Tetragonal Ta8Se3S from first principles

Ta8Se3S was built from Ta2Se (P4/nmm) by replacing 25% of the Se by S in an ordered pattern.

How was it computed?
The geometry is from r2SCAN+D3(BJ) (VASP, 450 eV cutoff) under symmetry constraints. Values from rev-vdW-DF2 (VASP) follow a separate relaxation.

Computing times, on virtual CPUs of a shared AMD EPYC server
Method | k-points | One run
r2SCAN+D3(BJ) (VASP) | 7×7×7 | not given
r2SCAN+D3(BJ) (GPAW) | 7×7×7 | 34 min on 8 CPUs
rev-vdW-DF2 (VASP) | 7×7×7 | not given
mBEEF (VASP) | 7×7×7 | not given
One run is the wall time to compute the 12-atom cell from scratch, at fixed geometry with those k-points, plus any analysis of its bands, orbitals and charges, which differs between methods.

The formation energy's elemental references include the S8 molecule. The density of states is a broadened average over interpolated bands, and can be 20% or more from the value at the Fermi level itself.

What does the calculation predict?
Formation energy (eV/atom): r2SCAN+D3(BJ) gives −0.571, rev-vdW-DF2 gives −0.502
Volume per atom (Å³): r2SCAN+D3(BJ) gives 18.35, rev-vdW-DF2 gives 18.55
Density of states within 0.4 eV of E_F (states/eV per atom): r2SCAN+D3(BJ) gives 0.54, rev-vdW-DF2 gives 0.59

It has no band gap in r2SCAN+D3(BJ), and the states at the Fermi level are mainly Ta d.

What is known of its stability?
Its r2SCAN+D3(BJ) energy of mixing from Ta2Se and Ta2S in the P4/nmm structure is +3 meV/atom.

Where are the atoms?
data_Ta8Se3S
_symmetry_space_group_name_H-M 'I4mm'
_symmetry_Int_Tables_number 107
_cell_length_a 4.737
_cell_length_b 4.737
_cell_length_c 19.631
_cell_angle_alpha 90
_cell_angle_beta 90
_cell_angle_gamma 90
loop_
_atom_site_label
_atom_site_fract_x
_atom_site_fract_y
_atom_site_fract_z
S1 0 0 0.9234
Se1 0 0 0.4361
Se2 0 0.5 0.0664
Ta1 0 0 0.789
Ta2 0 0 0.2901
Ta3 0 0.5 0.2118
Ta4 0 0 0.1282
Ta5 0 0 0.6284
Ta6 0 0.5 0.3743